Relaxed structures: Ba2LaAu

In Ba2LaAu, one Au atom in 8 was replaced by Ga or Cd. All runs used one cell of 32 atoms, in which the atoms and the lattice relaxed.

Ba2LaAu (P4mm), relaxed in PBEsol:
{"group": "P4mm", "cell": {"a": 3.914, "c": 10.25}, "sites": [["Au", "1b", 0.5, 0.5, 0.2065], ["Ba", "1a", 0, 0, 0.0014], ["Ba", "1b", 0.5, 0.5, 0.649], ["La", "1a", 0, 0, 0.3444]]}

Ba2LaAu (P4mm), relaxed in HSE06:
{"group": "P4mm", "cell": {"a": 4.005, "c": 10.82}, "sites": [["Au", "1b", 0.5, 0.5, 0.2087], ["Ba", "1a", 0, 0, 0.0058], ["Ba", "1b", 0.5, 0.5, 0.6483], ["La", "1a", 0, 0, 0.3385]]}

Ga substituting for Au in Ba2LaAu (P4mm), 1 in 8, relaxed in r2SCAN:
{"group": "I4mm", "cell": {"a": 11.285, "c": 21.618}, "sites": [["Au", "2a", 0, 0, 0.8984], ["Au", "4b", 0, 0.5, 0.3959], ["Au", "8c", 0.2497, 0.2497, 0.3954], ["Ba", "2a", 0, 0, 0.1788], ["Ba", "2a", 0, 0, 0.6751], ["Ba", "4b", 0, 0.5, 0.1759], ["Ba", "8c", 0.2484, 0.2484, 0.6745], ["Ba", "8d", 0, 0.2492, 0.495], ["Ba", "8d", 0, 0.2505, 0.9971], ["Ga", "2a", 0, 0, 0.3959], ["La", "8d", 0, 0.2486, 0.8325], ["La", "8d", 0, 0.2519, 0.3313]]}

Ga substituting for Au in Ba2LaAu (P4mm), 1 in 8, relaxed in PBEsol:
{"group": "I4mm", "cell": {"a": 11.095, "c": 20.452}, "sites": [["Au", "2a", 0, 0, 0.8976], ["Au", "4b", 0, 0.5, 0.3965], ["Au", "8c", 0.2491, 0.2491, 0.3962], ["Ba", "2a", 0, 0, 0.1791], ["Ba", "2a", 0, 0, 0.6751], ["Ba", "4b", 0, 0.5, 0.176], ["Ba", "8c", 0.2491, 0.2491, 0.675], ["Ba", "8d", 0, 0.2498, 0.4984], ["Ba", "8d", 0, 0.25, 0.9999], ["Ga", "2a", 0, 0, 0.3967], ["La", "8d", 0, 0.2489, 0.8285], ["La", "8d", 0, 0.2524, 0.3274]]}

Ga substituting for Au in Ba2LaAu (P4mm), 1 in 8, relaxed in HSE06:
{"group": "I4mm", "cell": {"a": 11.354, "c": 21.657}, "sites": [["Au", "2a", 0, 0, 0.8988], ["Au", "4b", 0, 0.5, 0.3953], ["Au", "8c", 0.2492, 0.2492, 0.3946], ["Ba", "2a", 0, 0, 0.1796], ["Ba", "2a", 0, 0, 0.6755], ["Ba", "4b", 0, 0.5, 0.1765], ["Ba", "8c", 0.2482, 0.2482, 0.6751], ["Ba", "8d", 0, 0.2486, 0.4956], ["Ba", "8d", 0, 0.2507, 0.9978], ["Ga", "2a", 0, 0, 0.3957], ["La", "8d", 0, 0.2483, 0.832], ["La", "8d", 0, 0.252, 0.3302]]}

Cd substituting for Au in Ba2LaAu (P4mm), 1 in 8, relaxed in r2SCAN:
{"group": "I4mm", "cell": {"a": 11.313, "c": 21.628}, "sites": [["Au", "2a", 0, 0, 0.9012], ["Au", "4b", 0, 0.5, 0.3975], ["Au", "8c", 0.2445, 0.2445, 0.3935], ["Ba", "2a", 0, 0, 0.178], ["Ba", "2a", 0, 0, 0.6729], ["Ba", "4b", 0, 0.5, 0.1739], ["Ba", "8c", 0.249, 0.249, 0.6764], ["Ba", "8d", 0, 0.2482, 0.9977], ["Ba", "8d", 0, 0.2557, 0.4962], ["Cd", "2a", 0, 0, 0.397], ["La", "8d", 0, 0.2467, 0.8343], ["La", "8d", 0, 0.2613, 0.3276]]}

Cd substituting for Au in Ba2LaAu (P4mm), 1 in 8, relaxed in PBEsol:
{"group": "I4mm", "cell": {"a": 11.124, "c": 20.428}, "sites": [["Au", "2a", 0, 0, 0.8983], ["Au", "4b", 0, 0.5, 0.398], ["Au", "8c", 0.2445, 0.2445, 0.3952], ["Ba", "2a", 0, 0, 0.1795], ["Ba", "2a", 0, 0, 0.6733], ["Ba", "4b", 0, 0.5, 0.1745], ["Ba", "8c", 0.25, 0.25, 0.6763], ["Ba", "8d", 0, 0.2477, 0.9997], ["Ba", "8d", 0, 0.2565, 0.5001], ["Cd", "2a", 0, 0, 0.3986], ["La", "8d", 0, 0.2474, 0.8291], ["La", "8d", 0, 0.2608, 0.3245]]}

Cd substituting for Au in Ba2LaAu (P4mm), 1 in 8, relaxed in HSE06:
{"group": "I4mm", "cell": {"a": 11.385, "c": 21.67}, "sites": [["Au", "2a", 0, 0, 0.9009], ["Au", "4b", 0, 0.5, 0.3967], ["Au", "8c", 0.2444, 0.2444, 0.3929], ["Ba", "2a", 0, 0, 0.1794], ["Ba", "2a", 0, 0, 0.6732], ["Ba", "4b", 0, 0.5, 0.1747], ["Ba", "8c", 0.2487, 0.2487, 0.6769], ["Ba", "8d", 0, 0.2484, 0.9987], ["Ba", "8d", 0, 0.2553, 0.4967], ["Cd", "2a", 0, 0, 0.3963], ["La", "8d", 0, 0.2468, 0.8336], ["La", "8d", 0, 0.2615, 0.3269]]}
